Magnetic moments of Ti5Mn2Co21 (P-3m1)

The starting structure is that of TiPt3 (P-3m1), with Pt replaced by Co, and the Ti on one of its sites replaced by Mn.

VASP relaxed the atoms and the lattice in PBE, with PBE PAW potentials (Ti_pv, Mn_pv, Co), a 520 eV cutoff, Gaussian smearing of 0.1 eV and 6×6×2 k-points along the computed cell's own vectors. The spins are collinear and spin–orbit coupling is left out, so no moment has an orbital part. An atom's moment is the part within a sphere round it, so the atoms' moments needn't add up to the cell's. In a test, such moments on V to Ni lay typically 0.2 to 0.4 μB from measured ordered moments.

Computing times, on virtual CPUs of a shared Intel Xeon server
Method | k-points | Work | Runs | Total CPU time
PBE (VASP) | 6×6×2 | 1 cell of 28 atoms, relaxed | 3 | 6.8 h
A total includes any relaxation, mostly from another method's geometry, and further runs for band edges, spin states, other properties or references, whose cells and meshes can differ.

The PBE formation energy is against the pure elements, each relaxed by the same method, and has no fitted corrections. In a test on known compounds, such values lay typically 0.05 eV per atom from measured enthalpies, and over 0.18 in one case of ten. It doesn't show whether the crystal is stable against other compounds.

The crystal is trigonal (P-3m1). Its 28-atom cell in POSCAR format:
Ti5Mn2Co21
1.0
5.0406 0 0
-2.5203 4.3653 0
0 0 14.387
Ti Mn Co
5 2 21
Direct
0 0 0.7113
0 0 0.2887
0.6667 0.3333 0.4267
0 0 0
0.3333 0.6667 0.5733
0.6667 0.3333 0.8602
0.3333 0.6667 0.1398
0.8323 0.6645 0.5712
0.3355 0.1677 0.5712
0.1707 0.3414 0.8573
0.1677 0.3355 0.4288
0.1677 0.8323 0.4288
0.5038 0.0076 0.7181
0.6645 0.8323 0.4288
0.1707 0.8293 0.8573
0.6586 0.8293 0.8573
0.8293 0.1707 0.1427
0.8323 0.1677 0.5712
0.5038 0.4962 0.7181
0.3414 0.1707 0.1427
0.8293 0.6586 0.1427
0.4962 0.5038 0.2819
0.4962 0.9924 0.2819
0.5 0 0
0.0076 0.5038 0.2819
0.9924 0.4962 0.7181
0.5 0.5 0
0 0.5 0

Spin moments in μB, in the same order of atoms:
PBE: −0.33 −0.33 −0.19 −0.52 −0.19 1.81 1.81 0.26 0.26 1.00 0.26 0.26 0.81 0.26 1.00 1.00 1.00 0.26 0.81 1.00 1.00 0.81 0.81 1.02 0.81 0.81 1.02 1.02

Net spin moment of the 28-atom cell: PBE gives 17.20 μB
Formation energy: PBE gives −0.144 eV/atom
Volume: PBE gives 11.31 Å³ per atom

In PBE the state given has antiparallel spins that don't cancel, and no gap or one of under 0.1 eV. Its spins started with sizes of 4 μB on Mn and 2.5 μB on Co. The crystal was relaxed from a start with parallel spins. No other order was tried, so the true one is left open. The relaxation kept the symmetry of the atoms and their starting spins. Any distortions of under 0.02 Å were then averaged out.